Relaxed structures: Pb2TiSnO6

In Pb2TiSnO6, every Ti atom was replaced by Zr, Nb or Hf. Each began in the structure of Pb2TiSnO6, and the atoms and the lattice relaxed within its symmetry.

Pb2ZrSnO6 (P4mm), held on the lattice of Pb2TiSnO6, relaxed in PBEsol (VASP):
{"group": "P4mm", "cell": {"a": 3.992, "c": 8.174}, "sites": [["O", "1b", 0.5, 0.5, 0.0176], ["O", "1b", 0.5, 0.5, 0.5245], ["O", "2c", 0, 0.5, 0.2451], ["O", "2c", 0, 0.5, 0.7449], ["Pb", "1a", 0, 0, 0.0508], ["Pb", "1a", 0, 0, 0.5562], ["Sn", "1b", 0.5, 0.5, 0.7786], ["Zr", "1b", 0.5, 0.5, 0.2826]]}
